Relaxed structures: Ti2NiAl5

In Ti2NiAl5, every Ni atom was replaced by Ag or Pt. Each began in the structure of Ti2NiAl5, and the atoms and the lattice relaxed within its symmetry.

Ti2NiAl5 (P2), unstable to distortion according to a learned potential, relaxed in PBE (CP2K):
{"group": "P2", "cell": {"a": 4.808, "b": 5.582, "c": 4.842, "beta": 107.64}, "sites": [["Al", "1a", 0, 0.994, 0], ["Al", "1b", 0, 0.2482, 0.5], ["Al", "1c", 0.5, 0.2702, 0], ["Al", "1c", 0.5, 0.7446, 0], ["Al", "1d", 0.5, 0.0052, 0.5], ["Ni", "1a", 0, 0.4953, 0], ["Ti", "1b", 0, 0.7305, 0.5], ["Ti", "1d", 0.5, 0.5119, 0.5]]}

Ti2AgAl5 (P2), relaxed in r2SCAN (VASP):
{"group": "P2", "cell": {"a": 4.954, "b": 5.585, "c": 4.958, "beta": 108.62}, "sites": [["Ag", "1a", 0, 0.5089, 0], ["Al", "1a", 0, 0.0083, 0], ["Al", "1b", 0, 0.2509, 0.5], ["Al", "1b", 0, 0.7408, 0.5], ["Al", "1c", 0.5, 0.7496, 0], ["Al", "1d", 0.5, 0.9965, 0.5], ["Ti", "1c", 0.5, 0.2555, 0], ["Ti", "1d", 0.5, 0.4895, 0.5]]}

Ti2AgAl5 (P2), relaxed in PBE (CP2K):
{"group": "P2", "cell": {"a": 4.985, "b": 5.628, "c": 4.99, "beta": 108.17}, "sites": [["Ag", "1a", 0, 0.4899, 0], ["Al", "1a", 0, 0.9889, 0], ["Al", "1b", 0, 0.2506, 0.5], ["Al", "1c", 0.5, 0.2597, 0], ["Al", "1c", 0.5, 0.7493, 0], ["Al", "1d", 0.5, 0.0045, 0.5], ["Ti", "1b", 0, 0.7445, 0.5], ["Ti", "1d", 0.5, 0.5126, 0.5]]}

Ti2PtAl5 (P2), relaxed in r2SCAN (VASP):
{"group": "P2", "cell": {"a": 4.847, "b": 5.582, "c": 4.874, "beta": 108.56}, "sites": [["Al", "1a", 0, 0.9979, 0], ["Al", "1b", 0, 0.2453, 0.5], ["Al", "1c", 0.5, 0.2655, 0], ["Al", "1c", 0.5, 0.7499, 0], ["Al", "1d", 0.5, 0.0051, 0.5], ["Pt", "1a", 0, 0.4898, 0], ["Ti", "1b", 0, 0.7353, 0.5], ["Ti", "1d", 0.5, 0.5111, 0.5]]}

Ti2PtAl5 (P2), relaxed in PBE (CP2K):
{"group": "P2", "cell": {"a": 4.864, "b": 5.632, "c": 4.896, "beta": 107.94}, "sites": [["Al", "1a", 0, 0.9963, 0], ["Al", "1b", 0, 0.2458, 0.5], ["Al", "1c", 0.5, 0.2661, 0], ["Al", "1c", 0.5, 0.7496, 0], ["Al", "1d", 0.5, 0.0053, 0.5], ["Pt", "1a", 0, 0.4903, 0], ["Ti", "1b", 0, 0.7344, 0.5], ["Ti", "1d", 0.5, 0.5122, 0.5]]}

Ti2PtAl5 (P2), held on the lattice of Ti2NiAl5, relaxed in PBEsol (VASP):
{"group": "P2", "cell": {"a": 4.743, "b": 5.542, "c": 4.801, "beta": 107.5}, "sites": [["Al", "1a", 0, 0.9957, 0], ["Al", "1b", 0, 0.2452, 0.5], ["Al", "1c", 0.5, 0.2658, 0], ["Al", "1c", 0.5, 0.7499, 0], ["Al", "1d", 0.5, 0.006, 0.5], ["Pt", "1a", 0, 0.4902, 0], ["Ti", "1b", 0, 0.7337, 0.5], ["Ti", "1d", 0.5, 0.5135, 0.5]]}

Ti2PtAl5 (P2), held on the lattice of Ti2NiAl5, relaxed in r2SCAN (VASP):
{"group": "P2", "cell": {"a": 4.781, "b": 5.534, "c": 4.814, "beta": 108.12}, "sites": [["Al", "1a", 0, 0.998, 0], ["Al", "1b", 0, 0.2443, 0.5], ["Al", "1c", 0.5, 0.2643, 0], ["Al", "1c", 0.5, 0.751, 0], ["Al", "1d", 0.5, 0.0058, 0.5], ["Pt", "1a", 0, 0.4894, 0], ["Ti", "1b", 0, 0.7357, 0.5], ["Ti", "1d", 0.5, 0.5115, 0.5]]}

Ti2PtAl5 (P2), held on the lattice of Ti2NiAl5, relaxed in PBE (CP2K):
{"group": "P2", "cell": {"a": 4.808, "b": 5.582, "c": 4.842, "beta": 107.65}, "sites": [["Al", "1a", 0, 0.9965, 0], ["Al", "1b", 0, 0.2449, 0.5], ["Al", "1c", 0.5, 0.2649, 0], ["Al", "1c", 0.5, 0.7507, 0], ["Al", "1d", 0.5, 0.0059, 0.5], ["Pt", "1a", 0, 0.4899, 0], ["Ti", "1b", 0, 0.735, 0.5], ["Ti", "1d", 0.5, 0.5123, 0.5]]}
